Relaxed structures: Li2BaSrP2

In Li2BaSrP2, every P atom was replaced by As or Sb. Each began in the structure of Li2BaSrP2, and the atoms and the lattice relaxed within its symmetry.

Li2BaSrP2 (P-3m1), relaxed in N12 (VASP):
{"group": "P-3m1", "cell": {"a": 4.391, "c": 8.161}, "sites": [["Ba", "1a", 0, 0, 0], ["Li", "2d", "1/3", "2/3", 0.2772], ["P", "2d", "1/3", "2/3", 0.7347], ["Sr", "1b", 0, 0, 0.5]]}

Li2BaSrAs2 (P-3m1), relaxed in PBEsol (Quantum ESPRESSO):
{"group": "P-3m1", "cell": {"a": 4.535, "c": 8.308}, "sites": [["As", "2d", "1/3", "2/3", 0.7351], ["Ba", "1a", 0, 0, 0], ["Li", "2d", "1/3", "2/3", 0.2771], ["Sr", "1b", 0, 0, 0.5]]}

Li2BaSrAs2 (P-3m1), relaxed in N12 (VASP):
{"group": "P-3m1", "cell": {"a": 4.543, "c": 8.272}, "sites": [["As", "2d", "1/3", "2/3", 0.7348], ["Ba", "1a", 0, 0, 0], ["Li", "2d", "1/3", "2/3", 0.2814], ["Sr", "1b", 0, 0, 0.5]]}

Li2BaSrSb2 (P-3m1), relaxed in N12 (VASP):
{"group": "P-3m1", "cell": {"a": 4.882, "c": 8.331}, "sites": [["Ba", "1a", 0, 0, 0], ["Li", "2d", "1/3", "2/3", 0.3108], ["Sb", "2d", "1/3", "2/3", 0.7309], ["Sr", "1b", 0, 0, 0.5]]}

Li2BaSrAs2 (P-3m1), held on the lattice of Li2BaSrP2, relaxed in r2SCAN (VASP):
{"group": "P-3m1", "cell": {"a": 4.441, "c": 8.356}, "sites": [["As", "2d", "1/3", "2/3", 0.7358], ["Ba", "1a", 0, 0, 0], ["Li", "2d", "1/3", "2/3", 0.2739], ["Sr", "1b", 0, 0, 0.5]]}

Li2BaSrAs2 (P-3m1), held on the lattice of Li2BaSrP2, relaxed in PBEsol (Quantum ESPRESSO):
{"group": "P-3m1", "cell": {"a": 4.415, "c": 8.191}, "sites": [["As", "2d", "1/3", "2/3", 0.735], ["Ba", "1a", 0, 0, 0], ["Li", "2d", "1/3", "2/3", 0.2773], ["Sr", "1b", 0, 0, 0.5]]}

Li2BaSrAs2 (P-3m1), held on the lattice of Li2BaSrP2, relaxed in N12 (VASP):
{"group": "P-3m1", "cell": {"a": 4.39, "c": 8.163}, "sites": [["As", "2d", "1/3", "2/3", 0.7349], ["Ba", "1a", 0, 0, 0], ["Li", "2d", "1/3", "2/3", 0.281], ["Sr", "1b", 0, 0, 0.5]]}
